Relaxed structures: GeSiO4

Films of GeSiO4 with (100) faces were cut to different thicknesses. Each has the bulk's composition, and bare surfaces. Indices refer to the conventional cell of the ordered crystal (P21). The in-plane lattice was held at the bulk's, and all atoms relaxed.

The (100) surface of GeSiO4 (P21), 4.4 Å film, relaxed in PBE (VASP):
12
Lattice="5.1573 0 0 0 8.5238 0 0 0 16.3628" pbc="T T F"
O 1.073 4.565 6.936
O 1.389 7.964 7.108
O 2.442 2.193 7.332
Si 2.098 3.668 7.914
Ge 2.475 0.574 7.997
O 4.155 0.214 8.144
O 3.47 4.476 8.218
Ge 5.15 4.836 8.366
Si 0.37 7.93 8.448
O 0.025 6.455 9.031
O 1.079 3.702 9.255
O 1.395 0.303 9.427

The (100) surface of GeSiO4 (P21), 8.8 Å film, relaxed in PBE (VASP):
24
Lattice="5.1573 0 0 0 8.5238 0 0 0 20.7617" pbc="T T F"
O 1.938 7.657 6.886
O 0.41 4.524 7.146
O 1.594 2.082 7.651
Ge 2.059 0.344 8.01
Si 1.469 3.603 8.051
O 2.87 4.361 8.287
Ge 4.443 5.022 8.415
O 3.628 0.632 8.898
O 4.367 6.561 9.158
O 1.031 0.075 9.52
O 0.476 3.902 9.48
Si 4.657 8.117 9.554
Si 0.279 3.855 11.207
O 3.905 4.337 11.242
O 4.46 8.164 11.282
O 0.569 2.299 11.604
O 1.308 4.894 11.864
Ge 0.493 0.76 12.346
O 2.066 0.099 12.475
Si 3.467 7.865 12.711
Ge 2.877 4.606 12.752
O 3.342 6.344 13.111
O 4.526 0.262 13.616
O 2.998 3.395 13.875

The (100) surface of GeSiO4 (P21), 13.2 Å film, relaxed in PBE (VASP):
36
Lattice="5.1573 0 0 0 8.5238 0 0 0 25.1606" pbc="T T F"
O 2.392 7.606 6.363
O 2.234 2.059 6.984
O 0.526 4.17 7.266
Ge 2.542 0.237 7.537
Si 1.97 3.51 7.461
O 3.022 4.495 8.134
O 4.068 0.649 8.405
Ge 4.695 4.942 8.535
O 4.847 6.639 8.553
O 1.453 0.179 8.996
Si 5.091 8.16 9.15
O 0.091 4.093 9.958
O 4.774 8.03 10.774
Si 4.783 3.806 11.516
O 3.238 4.328 11.661
O 4.899 2.218 11.759
Ge 0.009 0.538 12.127
O 0.558 4.663 12.543
O 1.688 0.401 12.617
Ge 2.237 4.8 13.034
O 2.505 6.48 13.401
O 4.166 0.066 13.499
Si 2.621 8.068 13.645
O 2.63 3.768 14.386
O 2.155 8.355 15.202
Si 2.312 3.898 16.01
O 0.794 4.441 16.165
Ge 2.709 0.68 16.625
O 2.557 2.377 16.608
O 3.336 4.911 16.756
O 4.382 0.233 17.027
Ge 4.862 4.499 17.623
Si 0.276 7.772 17.7
O 1.72 8.432 17.895
O 0.012 6.321 18.177
O 5.011 3.344 18.798
